Relaxed structures: MgCuAl2

One point defect at a time was put into MgCuAl2: Al vacancy; Cu vacancy; H interstitial. The perfect cell has 32 atoms. Its lattice was held, and the atoms relaxed.

A neutral Al vacancy in MgCuAl2 (Cmcm), 32-atom cell, relaxed in r2SCAN (VASP):
31
Lattice="-7.9883 0 0 3.9942 0 7.0289 3.9942 9.2197 0" pbc="T T T"
Al -3.992 3.27 0.397
Al -0.002 3.27 0.397
Al -1.997 7.857 0.432
Al 1.997 7.889 0.355
Mg 1.997 5.195 1.722
Mg -4.025 0.574 1.779
Mg 0.031 0.574 1.779
Cu 1.997 2.54 1.757
Cu -1.997 2.616 1.763
Cu 0.02 7.173 1.756
Cu 3.974 7.173 1.756
Mg -1.997 5.305 1.899
Al -4 3.281 3.129
Al 0.005 3.281 3.129
Al 1.997 7.879 3.111
Al -1.997 1.345 3.888
Al 1.997 1.411 3.935
Al 0.028 5.939 3.911
Al 3.966 5.939 3.911
Cu -1.997 6.623 5.235
Mg -0.043 8.595 5.176
Mg 4.038 8.595 5.176
Cu -3.99 2.022 5.279
Cu -0.004 2.022 5.279
Mg -1.997 4.013 5.27
Mg 1.997 4.031 5.28
Cu 1.997 6.646 5.282
Al -1.997 1.308 6.627
Al 0.015 5.965 6.634
Al 3.979 5.965 6.634
Al 1.997 1.332 6.656

A neutral Al vacancy in MgCuAl2 (Cmcm), 32-atom cell, relaxed in PBEsol (VASP):
31
Lattice="-7.9681 0 0 3.9841 0 7.0488 3.9841 9.2308 0" pbc="T T T"
Al -3.98 3.278 0.395
Al -0.004 3.278 0.395
Al -1.992 7.878 0.436
Al 1.992 7.905 0.356
Mg 1.992 5.195 1.731
Mg -4.021 0.565 1.784
Mg 0.037 0.565 1.784
Cu 1.992 2.542 1.762
Cu -1.992 2.612 1.772
Cu 0.02 7.175 1.762
Cu 3.964 7.175 1.762
Mg -1.992 5.301 1.889
Al -3.989 3.288 3.142
Al 0.005 3.288 3.142
Al 1.992 7.895 3.123
Al -1.992 1.341 3.9
Al 1.992 1.389 3.939
Al 0.022 5.947 3.917
Al 3.962 5.947 3.917
Mg -0.051 8.614 5.185
Mg 4.035 8.614 5.185
Cu -3.982 2.032 5.295
Cu -0.002 2.032 5.295
Mg -1.992 4.022 5.291
Mg 1.992 4.04 5.293
Cu -1.992 6.638 5.253
Cu 1.992 6.666 5.295
Al -1.992 1.308 6.647
Al 1.992 1.333 6.682
Al 0.016 5.965 6.657
Al 3.968 5.965 6.657

A neutral Cu vacancy in MgCuAl2 (Cmcm), 32-atom cell, relaxed in r2SCAN (VASP):
{"group": "Fmm2", "cell": {"a": 7.988, "b": 14.058, "c": 18.439}, "sites": [["Al", "8c", 0, 0.0964, 0.8048], ["Al", "8c", 0, 0.0972, 0.3015], ["Al", "8c", 0, 0.1512, 0.9506], ["Al", "8c", 0, 0.1541, 0.4469], ["Al", "16e", 0.2483, 0.1522, 0.1973], ["Al", "16e", 0.2487, 0.0967, 0.052], ["Cu", "4a", 0, 0, 0.5138], ["Cu", "8b", 0.25, 0.25, 0.4851], ["Cu", "8c", 0, 0.2482, 0.7358], ["Cu", "8d", 0.2498, 0, 0.2651], ["Mg", "4a", 0, 0, 0.1518], ["Mg", "4a", 0, 0, 0.6579], ["Mg", "8b", 0.25, 0.25, 0.3427], ["Mg", "8c", 0, 0.2491, 0.5925], ["Mg", "8d", 0.2467, 0, 0.4072]]}

A neutral Cu vacancy in MgCuAl2 (Cmcm), 32-atom cell, relaxed in PBEsol (VASP):
{"group": "Fmm2", "cell": {"a": 7.968, "b": 14.098, "c": 18.462}, "sites": [["Al", "8c", 0, 0.0968, 0.0547], ["Al", "8c", 0, 0.0974, 0.5517], ["Al", "8c", 0, 0.1502, 0.2006], ["Al", "8c", 0, 0.1541, 0.6968], ["Al", "16e", 0.2484, 0.1521, 0.4471], ["Al", "16e", 0.2486, 0.0967, 0.3022], ["Cu", "4a", 0, 0, 0.7634], ["Cu", "8b", 0.25, 0.25, 0.2357], ["Cu", "8c", 0, 0.2484, 0.9861], ["Cu", "8d", 0.2499, 0, 0.5144], ["Mg", "4a", 0, 0, 0.4012], ["Mg", "4a", 0, 0, 0.9074], ["Mg", "8b", 0.25, 0.25, 0.0933], ["Mg", "8c", 0, 0.2489, 0.8429], ["Mg", "8d", 0.2469, 0, 0.6568]]}

A neutral H interstitial in MgCuAl2 (Cmcm), 32-atom cell, relaxed in r2SCAN (VASP):
{"group": "C2", "cell": {"a": 14.058, "b": 7.988, "c": 11.593, "beta": 127.32}, "sites": [["Al", "4c", 0.045, 0.7494, 0.645], ["Al", "4c", 0.0521, 0.2508, 0.6617], ["Al", "4c", 0.1, 0.0013, 0.1454], ["Al", "4c", 0.1005, 0.5027, 0.1444], ["Al", "4c", 0.1497, 0.2526, 0.3552], ["Al", "4c", 0.15, 0.7517, 0.3551], ["Al", "4c", 0.2045, 0.5021, 0.854], ["Al", "4c", 0.2068, 0, 0.8573], ["Cu", "4c", 0.0153, 0.0014, 0.2819], ["Cu", "4c", 0.0155, 0.503, 0.2775], ["Cu", "4c", 0.2336, 0.7517, 0.2187], ["Cu", "4c", 0.2346, 0.2517, 0.2197], ["H", "2b", 0, 0.3521, 0.5], ["Mg", "4c", 0.0903, 0.2511, 0.938], ["Mg", "4c", 0.0923, 0.7518, 0.9344], ["Mg", "4c", 0.1581, 0.9985, 0.5665], ["Mg", "4c", 0.1595, 0.5033, 0.5647]]}

A neutral H interstitial in MgCuAl2 (Cmcm), 32-atom cell, relaxed in PBEsol (VASP):
{"group": "C2", "cell": {"a": 14.098, "b": 7.968, "c": 11.614, "beta": 127.37}, "sites": [["Al", "4c", 0.044, 0.9981, 0.1441], ["Al", "4c", 0.0453, 0.499, 0.1448], ["Al", "4c", 0.0996, 0.2508, 0.6446], ["Al", "4c", 0.1076, 0.7503, 0.6586], ["Al", "4c", 0.1496, 0.4985, 0.8541], ["Al", "4c", 0.1511, 0.0007, 0.8579], ["Al", "4c", 0.2052, 0.7489, 0.3555], ["Al", "4c", 0.2055, 0.2473, 0.3555], ["Cu", "4c", 0.0144, 0.2486, 0.7793], ["Cu", "4c", 0.0144, 0.7489, 0.7801], ["Cu", "4c", 0.2343, 0.9993, 0.7195], ["Cu", "4c", 0.2382, 0.4975, 0.7233], ["H", "2b", 0, 0.6347, 0.5], ["Mg", "4c", 0.0916, 0.0004, 0.4348], ["Mg", "4c", 0.0956, 0.497, 0.4359], ["Mg", "4c", 0.1534, 0.2494, 0.0618], ["Mg", "4c", 0.1573, 0.7489, 0.0645]]}
